Relaxed structures: H

The crystal structure of H was changed from I4/mmm to Cmmm, P63/mmc, P212121 or Cmce. The composition was held, and the atoms and the lattice relaxed within each structure's symmetry.

H (Cmmm), relaxed in rev-vdW-DF2 (VASP) (doubtful):
{"group": "Cmmm", "cell": {"a": 3.415, "b": 5.295, "c": 3.11}, "sites": [["H", "4i", 0, 0.4292, 0]]}

H (Cmmm), relaxed in LDA (GPAW):
{"group": "Cmmm", "cell": {"a": 2.778, "b": 4.564, "c": 2.705}, "sites": [["H", "4i", 0, 0.4155, 0]]}

H (P63/mmc), relaxed in rev-vdW-DF2 (VASP) (doubtful):
{"group": "P6_3/mmc", "cell": {"a": 3.361, "c": 5.069}, "sites": [["H", "4f", "1/3", "2/3", 0.176]]}

H (P63/mmc), relaxed in LDA (GPAW):
{"group": "P6_3/mmc", "cell": {"a": 2.788, "c": 4.281}, "sites": [["H", "4f", "1/3", "2/3", 0.1597]]}

H (Cmce), relaxed in rev-vdW-DF2 (VASP) (doubtful):
{"group": "Cmce", "cell": {"a": 4.727, "b": 4.436, "c": 4.52}, "sites": [["H", "8f", 0, 0.0609, 0.0577]]}

H (Cmce), relaxed in LDA (GPAW):
{"group": "Cmce", "cell": {"a": 3.886, "b": 3.788, "c": 3.832}, "sites": [["H", "8f", 0, 0.0841, 0.0569]]}
